Crystal record: PtSe2O5 (C2/c)

The starting structure is that of PdSe2O5 (C2/c), with Pd replaced by Pt.

Method
rVV10: plane-wave DFT (our DFT code), gave the structure
HSEsol: hybrid DFT (VASP), at the rVV10 geometry
r2SCAN+rVV10: meta-GGA DFT (VASP), at the rVV10 geometry

Computing times, on virtual CPUs of a shared Intel Xeon (Granite Rapids) server
Method | k-points | One run
rVV10 (our DFT code) | 5×5×4 | 2.1 min on 1 CPU
r2SCAN+rVV10 (VASP) | 5×5×4 | not given
HSEsol (VASP) | 3×3×2 | not given
One run is the wall time to compute the 16-atom cell from scratch, at fixed geometry with those k-points, plus any analysis of its bands, orbitals and charges, which differs between methods.

The HSEsol k-mesh misses a band edge, which was reached by a step of 0.13 eV along the rVV10 bands. Spin-orbit coupling is left out of the properties listed below, though the crystal holds Pt. In rVV10, the conduction edge lies off the points of symmetry and was only roughly located, which at times puts the electron mass 10% or more off. The geometry comes from the rVV10 functional, which tends to make lattice constants too large, by up to about 3%.

Structure
data_PtSe2O5
_symmetry_space_group_name_H-M 'C2/c'
_symmetry_Int_Tables_number 15
_cell_length_a 12.125
_cell_length_b 5.844
_cell_length_c 6.987
_cell_angle_alpha 90
_cell_angle_beta 105.77
_cell_angle_gamma 90
loop_
_atom_site_label
_atom_site_fract_x
_atom_site_fract_y
_atom_site_fract_z
O1 0.132 0.2257 0.6111
O2 0 0.4649 0.25
O3 0.1307 0.2284 0.0126
Se1 0.3577 0.098 0.1854
Pt1 0 0 0

Stability
At 0 K, rVV10 finds no imaginary vibration at the zone centre.

Properties
Property | Method and value
Band gap (eV) | rVV10 gives 0.79, HSEsol gives 2.22, r2SCAN+rVV10 gives 1.02
Formation energy (eV/atom) | rVV10 gives −0.687
Volume per atom (Å³) | rVV10 gives 14.89
Bulk modulus (GPa) | rVV10 gives 28
Harmonic-mean electron mass (m_e) | rVV10 gives 1.644
Shear modulus (GPa) | rVV10 gives 18

In rVV10 the gap is direct; the valence edge is mainly Pt d. In VASP, rVV10 gives a band gap of 0.69 eV.